Relaxed structures: HfSiC2

Biaxial strain was applied to HfSiC2 in the (001) plane. Positive strain is tensile. Indices refer to the conventional cell of the ordered crystal (Pmc21). The atoms and the rest of the lattice relaxed, so that the only stress is the imposed one.

HfSiC2 (Pmc21), relaxed in HSE06 (VASP):
{"group": "Pmc2_1", "cell": {"a": 3.339, "b": 6.163, "c": 4.89}, "sites": [["C", "2a", 0, 0.3166, 0.0794], ["C", "2b", 0.5, 0.1252, 0.6263], ["Hf", "2a", 0, 0.3217, 0.5393], ["Si", "2b", 0.5, 0.1587, 0.005]]}

HfSiC2 (Pmc21), relaxed in AM05 (Quantum ESPRESSO):
{"group": "Pmc2_1", "cell": {"a": 3.345, "b": 6.221, "c": 4.839}, "sites": [["C", "2a", 0, 0.3175, 0.0762], ["C", "2b", 0.5, 0.1239, 0.6229], ["Hf", "2a", 0, 0.322, 0.5429], ["Si", "2b", 0.5, 0.1606, 0.008]]}

HfSiC2 (Pmc21), relaxed in BLYP (SIESTA):
{"group": "Pmc2_1", "cell": {"a": 3.392, "b": 6.175, "c": 5.151}, "sites": [["C", "2a", 0, 0.3159, 0.0899], ["C", "2b", 0.5, 0.1299, 0.6341], ["Hf", "2a", 0, 0.3237, 0.5248], ["Si", "2b", 0.5, 0.1574, 0.0012]]}

HfSiC2 (Pmc21), -1.2% biaxial strain in the (001) plane, relaxed in HSE06 (VASP):
{"group": "Pmc2_1", "cell": {"a": 3.299, "b": 6.088, "c": 4.961}, "sites": [["C", "2a", 0, 0.3166, 0.0826], ["C", "2b", 0.5, 0.125, 0.631], ["Hf", "2a", 0, 0.3221, 0.5331], ["Si", "2b", 0.5, 0.1593, 0.0033]]}

HfSiC2 (Pmc21), -1.2% biaxial strain in the (001) plane, relaxed in PBEsol (VASP):
{"group": "Pmc2_1", "cell": {"a": 3.295, "b": 6.125, "c": 4.902}, "sites": [["C", "2a", 0, 0.3173, 0.0807], ["C", "2b", 0.5, 0.1245, 0.6273], ["Hf", "2a", 0, 0.3233, 0.5364], ["Si", "2b", 0.5, 0.1611, 0.0056]]}

HfSiC2 (Pmc21), -1.2% biaxial strain in the (001) plane, relaxed in r2SCAN (VASP):
{"group": "Pmc2_1", "cell": {"a": 3.299, "b": 6.079, "c": 5.005}, "sites": [["C", "2a", 0, 0.3161, 0.0843], ["C", "2b", 0.5, 0.1253, 0.6331], ["Hf", "2a", 0, 0.3224, 0.5304], ["Si", "2b", 0.5, 0.1593, 0.0022]]}

HfSiC2 (Pmc21), -1.2% biaxial strain in the (001) plane, relaxed in AM05 (Quantum ESPRESSO):
{"group": "Pmc2_1", "cell": {"a": 3.305, "b": 6.146, "c": 4.906}, "sites": [["C", "2a", 0, 0.3173, 0.0793], ["C", "2b", 0.5, 0.1236, 0.6275], ["Hf", "2a", 0, 0.3227, 0.5375], ["Si", "2b", 0.5, 0.161, 0.0058]]}

HfSiC2 (Pmc21), -1.2% biaxial strain in the (001) plane, relaxed in BLYP (SIESTA):
{"group": "Pmc2_1", "cell": {"a": 3.351, "b": 6.099, "c": 5.229}, "sites": [["C", "2a", 0, 0.3162, 0.0925], ["C", "2b", 0.5, 0.1299, 0.6384], ["Hf", "2a", 0, 0.3236, 0.5189], ["Si", "2b", 0.5, 0.1584, 0.0002]]}

HfSiC2 (Pmc21), -2.4% biaxial strain in the (001) plane, relaxed in HSE06 (VASP):
{"group": "Pmc2_1", "cell": {"a": 3.259, "b": 6.014, "c": 5.047}, "sites": [["C", "2a", 0, 0.317, 0.0861], ["C", "2b", 0.5, 0.1248, 0.6364], ["Hf", "2a", 0, 0.3221, 0.5259], ["Si", "2b", 0.5, 0.16, 0.0017]]}

HfSiC2 (Pmc21), -2.4% biaxial strain in the (001) plane, relaxed in PBEsol (VASP):
{"group": "Pmc2_1", "cell": {"a": 3.255, "b": 6.05, "c": 4.989}, "sites": [["C", "2a", 0, 0.3174, 0.0846], ["C", "2b", 0.5, 0.1243, 0.6328], ["Hf", "2a", 0, 0.3235, 0.5293], ["Si", "2b", 0.5, 0.1614, 0.0034]]}

HfSiC2 (Pmc21), -2.4% biaxial strain in the (001) plane, relaxed in r2SCAN (VASP):
{"group": "Pmc2_1", "cell": {"a": 3.259, "b": 6.005, "c": 5.09}, "sites": [["C", "2a", 0, 0.3166, 0.0876], ["C", "2b", 0.5, 0.125, 0.6382], ["Hf", "2a", 0, 0.3222, 0.5233], ["Si", "2b", 0.5, 0.1601, 0.0008]]}

HfSiC2 (Pmc21), -2.4% biaxial strain in the (001) plane, relaxed in AM05 (Quantum ESPRESSO):
{"group": "Pmc2_1", "cell": {"a": 3.264, "b": 6.072, "c": 4.99}, "sites": [["C", "2a", 0, 0.3173, 0.0831], ["C", "2b", 0.5, 0.1233, 0.633], ["Hf", "2a", 0, 0.3229, 0.5304], ["Si", "2b", 0.5, 0.1614, 0.0035]]}

HfSiC2 (Pmc21), -2.4% biaxial strain in the (001) plane, relaxed in BLYP (SIESTA):
{"group": "Pmc2_1", "cell": {"a": 3.311, "b": 6.025, "c": 5.307}, "sites": [["C", "2a", 0, 0.3168, 0.0946], ["C", "2b", 0.5, 0.1299, 0.6426], ["Hf", "2a", 0, 0.3233, 0.5134], ["Si", "2b", 0.5, 0.1594, 0.9994]]}

HfSiC2 (Pmc21), -3.6% biaxial strain in the (001) plane, relaxed in HSE06 (VASP):
{"group": "Pmc2_1", "cell": {"a": 3.219, "b": 5.94, "c": 5.14}, "sites": [["C", "2a", 0, 0.3179, 0.0894], ["C", "2b", 0.5, 0.1245, 0.6419], ["Hf", "2a", 0, 0.3214, 0.5184], ["Si", "2b", 0.5, 0.1609, 0.0003]]}

HfSiC2 (Pmc21), -3.6% biaxial strain in the (001) plane, relaxed in PBEsol (VASP):
{"group": "Pmc2_1", "cell": {"a": 3.215, "b": 5.976, "c": 5.092}, "sites": [["C", "2a", 0, 0.3181, 0.0886], ["C", "2b", 0.5, 0.1241, 0.639], ["Hf", "2a", 0, 0.323, 0.5211], ["Si", "2b", 0.5, 0.162, 0.0013]]}

HfSiC2 (Pmc21), -3.6% biaxial strain in the (001) plane, relaxed in r2SCAN (VASP):
{"group": "Pmc2_1", "cell": {"a": 3.219, "b": 5.931, "c": 5.18}, "sites": [["C", "2a", 0, 0.3177, 0.0906], ["C", "2b", 0.5, 0.1247, 0.6435], ["Hf", "2a", 0, 0.3213, 0.5162], ["Si", "2b", 0.5, 0.1612, 0.9997]]}

HfSiC2 (Pmc21), -3.6% biaxial strain in the (001) plane, relaxed in AM05 (Quantum ESPRESSO):
{"group": "Pmc2_1", "cell": {"a": 3.224, "b": 5.997, "c": 5.092}, "sites": [["C", "2a", 0, 0.3181, 0.0871], ["C", "2b", 0.5, 0.123, 0.6392], ["Hf", "2a", 0, 0.3223, 0.5222], ["Si", "2b", 0.5, 0.162, 0.0015]]}

HfSiC2 (Pmc21), -3.6% biaxial strain in the (001) plane, relaxed in BLYP (SIESTA):
{"group": "Pmc2_1", "cell": {"a": 3.27, "b": 5.951, "c": 5.382}, "sites": [["C", "2a", 0, 0.3176, 0.0963], ["C", "2b", 0.5, 0.1298, 0.6466], ["Hf", "2a", 0, 0.3224, 0.5083], ["Si", "2b", 0.5, 0.1607, 0.9988]]}

HfSiC2 (Pmc21), -3.6% biaxial strain in the (001) plane, other dimensions held, relaxed in HSE06 (VASP):
{"group": "Pmc2_1", "cell": {"a": 3.219, "b": 5.94, "c": 4.89}, "sites": [["C", "2a", 0, 0.3176, 0.0817], ["C", "2b", 0.5, 0.123, 0.6329], ["Hf", "2a", 0, 0.3219, 0.531], ["Si", "2b", 0.5, 0.162, 0.0044]]}

HfSiC2 (Pmc21), -3.6% biaxial strain in the (001) plane, other dimensions held, relaxed in PBEsol (VASP):
{"group": "Pmc2_1", "cell": {"a": 3.215, "b": 5.976, "c": 4.834}, "sites": [["C", "2a", 0, 0.3182, 0.0799], ["C", "2b", 0.5, 0.1224, 0.6291], ["Hf", "2a", 0, 0.3232, 0.5343], ["Si", "2b", 0.5, 0.1638, 0.0067]]}

HfSiC2 (Pmc21), -3.6% biaxial strain in the (001) plane, other dimensions held, relaxed in r2SCAN (VASP):
{"group": "Pmc2_1", "cell": {"a": 3.219, "b": 5.931, "c": 4.932}, "sites": [["C", "2a", 0, 0.317, 0.0833], ["C", "2b", 0.5, 0.1231, 0.6351], ["Hf", "2a", 0, 0.322, 0.5284], ["Si", "2b", 0.5, 0.162, 0.0033]]}

HfSiC2 (Pmc21), -3.6% biaxial strain in the (001) plane, other dimensions held, relaxed in AM05 (Quantum ESPRESSO):
{"group": "Pmc2_1", "cell": {"a": 3.224, "b": 5.997, "c": 4.839}, "sites": [["C", "2a", 0, 0.3183, 0.0786], ["C", "2b", 0.5, 0.1215, 0.6294], ["Hf", "2a", 0, 0.3225, 0.5351], ["Si", "2b", 0.5, 0.1638, 0.0068]]}

HfSiC2 (Pmc21), -3.6% biaxial strain in the (001) plane, other dimensions held, relaxed in BLYP (SIESTA):
{"group": "Pmc2_1", "cell": {"a": 3.27, "b": 5.951, "c": 5.155}, "sites": [["C", "2a", 0, 0.3167, 0.091], ["C", "2b", 0.5, 0.1275, 0.6408], ["Hf", "2a", 0, 0.3229, 0.5173], ["Si", "2b", 0.5, 0.1608, 0.0009]]}
